Relaxed structures: BaAgBi

Hydrostatic pressure was applied to BaAgBi. The atoms and the lattice relaxed at each pressure.

BaAgBi (P63/mmc), relaxed in optB86b-vdW (VASP):
{"group": "P6_3/mmc", "cell": {"a": 4.978, "c": 9.108}, "sites": [["Ag", "2c", "1/3", "2/3", 0.25], ["Ba", "2a", 0, 0, 0], ["Bi", "2d", "1/3", "2/3", 0.75]]}

BaAgBi (P63/mmc), relaxed in optB88-vdW (CP2K):
{"group": "P6_3/mmc", "cell": {"a": 5.058, "c": 9.302}, "sites": [["Ag", "2c", "1/3", "2/3", 0.25], ["Ba", "2a", 0, 0, 0], ["Bi", "2d", "1/3", "2/3", 0.75]]}

BaAgBi (P63/mmc), at 0.5 GPa, relaxed in r2SCAN (VASP):
{"group": "P6_3/mmc", "cell": {"a": 4.968, "c": 9.262}, "sites": [["Ag", "2c", "1/3", "2/3", 0.25], ["Ba", "2a", 0, 0, 0], ["Bi", "2d", "1/3", "2/3", 0.75]]}

BaAgBi (P63/mmc), at 0.5 GPa, relaxed in PBEsol (GPAW):
{"group": "P6_3/mmc", "cell": {"a": 4.909, "c": 9.093}, "sites": [["Ag", "2c", "1/3", "2/3", 0.25], ["Ba", "2a", 0, 0, 0], ["Bi", "2d", "1/3", "2/3", 0.75]]}

BaAgBi (P63/mmc), at 0.5 GPa, relaxed in optB86b-vdW (VASP):
{"group": "P6_3/mmc", "cell": {"a": 4.965, "c": 9.026}, "sites": [["Ag", "2c", "1/3", "2/3", 0.25], ["Ba", "2a", 0, 0, 0], ["Bi", "2d", "1/3", "2/3", 0.75]]}

BaAgBi (P63/mmc), at 0.5 GPa, relaxed in optB88-vdW (CP2K):
{"group": "P6_3/mmc", "cell": {"a": 5.043, "c": 9.217}, "sites": [["Ag", "2c", "1/3", "2/3", 0.25], ["Ba", "2a", 0, 0, 0], ["Bi", "2d", "1/3", "2/3", 0.75]]}

BaAgBi (P63/mmc), at 1 GPa, relaxed in r2SCAN (VASP):
{"group": "P6_3/mmc", "cell": {"a": 4.956, "c": 9.19}, "sites": [["Ag", "2c", "1/3", "2/3", 0.25], ["Ba", "2a", 0, 0, 0], ["Bi", "2d", "1/3", "2/3", 0.75]]}

BaAgBi (P63/mmc), at 1 GPa, relaxed in PBEsol (GPAW):
{"group": "P6_3/mmc", "cell": {"a": 4.899, "c": 9.017}, "sites": [["Ag", "2c", "1/3", "2/3", 0.25], ["Ba", "2a", 0, 0, 0], ["Bi", "2d", "1/3", "2/3", 0.75]]}

BaAgBi (P63/mmc), at 1 GPa, relaxed in optB86b-vdW (VASP):
{"group": "P6_3/mmc", "cell": {"a": 4.954, "c": 8.947}, "sites": [["Ag", "2c", "1/3", "2/3", 0.25], ["Ba", "2a", 0, 0, 0], ["Bi", "2d", "1/3", "2/3", 0.75]]}

BaAgBi (P63/mmc), at 1 GPa, relaxed in optB88-vdW (CP2K):
{"group": "P6_3/mmc", "cell": {"a": 5.029, "c": 9.139}, "sites": [["Ag", "2c", "1/3", "2/3", 0.25], ["Ba", "2a", 0, 0, 0], ["Bi", "2d", "1/3", "2/3", 0.75]]}

BaAgBi (P63/mmc), at 1.5 GPa, relaxed in r2SCAN (VASP):
{"group": "P6_3/mmc", "cell": {"a": 4.945, "c": 9.121}, "sites": [["Ag", "2c", "1/3", "2/3", 0.25], ["Ba", "2a", 0, 0, 0], ["Bi", "2d", "1/3", "2/3", 0.75]]}

BaAgBi (P63/mmc), at 1.5 GPa, relaxed in PBEsol (GPAW):
{"group": "P6_3/mmc", "cell": {"a": 4.89, "c": 8.943}, "sites": [["Ag", "2c", "1/3", "2/3", 0.25], ["Ba", "2a", 0, 0, 0], ["Bi", "2d", "1/3", "2/3", 0.75]]}

BaAgBi (P63/mmc), at 1.5 GPa, relaxed in optB86b-vdW (VASP):
{"group": "P6_3/mmc", "cell": {"a": 4.945, "c": 8.87}, "sites": [["Ag", "2c", "1/3", "2/3", 0.25], ["Ba", "2a", 0, 0, 0], ["Bi", "2d", "1/3", "2/3", 0.75]]}

BaAgBi (P63/mmc), at 1.5 GPa, relaxed in optB88-vdW (CP2K):
{"group": "P6_3/mmc", "cell": {"a": 5.017, "c": 9.063}, "sites": [["Ag", "2c", "1/3", "2/3", 0.25], ["Ba", "2a", 0, 0, 0], ["Bi", "2d", "1/3", "2/3", 0.75]]}
